Computed properties of Cd3HgSb4As4 (R3m)

Cd3HgSb4As4 was modelled from HgSbAs (R3m) by replacing 75% of the Hg by Cd in an ordered pattern.

Method
Structure relaxed by PBEsol in our DFT code. Relaxed separately: the hybrid HSE06 (our DFT code), the machine-learned potential PET-OMat-S and r2SCAN (our DFT code).

Computing times, on virtual CPUs of a shared AMD EPYC server
Method | k-points | One run
PBEsol (our DFT code) | 5×5×5 | 85 s on 1 CPU
r2SCAN-L (VASP) | 5×5×5 | not given
r2SCAN (our DFT code) | 5×5×5 | 71 s on 1 CPU
HSE06 (our DFT code) | 5×5×5 | 2.2 min on 8 CPUs
HSE06 (VASP) | 6×6×6 | not given
PET-OMat-S | n/a | 1 s on 1 CPU
One run is the wall time to compute the 12-atom cell from scratch, at fixed geometry with those k-points, plus any analysis of its bands, orbitals and charges, which differs between methods. HSE06 (VASP) takes its exact exchange from every second k-point along each axis.

HSE06 tends to make a metal's bands too wide and its moments too large, so a GGA is often nearer to measurement. The density of states is a broadened average over interpolated bands, and can be 20% or more from the value at the Fermi level itself.

Structure
The crystal is trigonal (R3m). Its primitive cell in extended XYZ format, in Å:
12
Lattice="3.8531 -2.2246 5.7004 0 -4.4492 -5.7004 3.8531 2.2246 -5.7004" pbc="T T T"
As 3.853 -2.225 1.931
As 5.766 -3.329 -3.783
As 3.853 -0.016 -3.783
As 1.941 -3.329 -3.783
Sb 3.853 -0.018 -7.828
Sb 1.942 -3.328 -7.828
Sb 3.853 -2.225 -2.133
Sb 5.764 -3.328 -7.828
Hg 3.853 -2.225 -11.34
Cd 1.92 -1.108 -5.598
Cd 3.853 -4.457 -5.598
Cd 5.787 -1.108 -5.598

Properties
Formation energy (eV/atom): PBEsol gives 0.097, HSE06 gives 0.107, PET-OMat-S gives 0.094, r2SCAN gives 0.104
Volume per atom (Å³): PBEsol gives 24.43, HSE06 gives 25.61, PET-OMat-S gives 27.22, r2SCAN gives 25.62
Bulk modulus (GPa): r2SCAN gives 32
Density of states within 0.4 eV of E_F (states/eV per atom): PBEsol gives 0.39, HSE06 gives 0.34, r2SCAN gives 0.37

It has no band gap in PBEsol. It has none in HSE06 either.

Stability
At 0 K, PBEsol finds no imaginary vibration at the zone centre, though PET-OMat-S finds it unstable, with imaginary vibration at the zone centre (down to 25i cm⁻¹). In PBEsol it is unstable against its elements.